Relaxed structures: SiC

Hydrostatic pressure was applied to SiC. The atoms and the lattice relaxed at each pressure.

SiC (F-43m), at 2 GPa, relaxed in PBE (VASP):
{"group": "F-43m", "cell": {"a": 4.366}, "sites": [["C", "4a", 0, 0, 0], ["Si", "4c", 0.25, 0.25, 0.25]]}

SiC (F-43m), at 4 GPa, relaxed in PBE (VASP):
{"group": "F-43m", "cell": {"a": 4.353}, "sites": [["C", "4a", 0, 0, 0], ["Si", "4c", 0.25, 0.25, 0.25]]}

SiC (F-43m), at 6 GPa, relaxed in PBE (VASP):
{"group": "F-43m", "cell": {"a": 4.34}, "sites": [["C", "4a", 0, 0, 0], ["Si", "4c", 0.25, 0.25, 0.25]]}
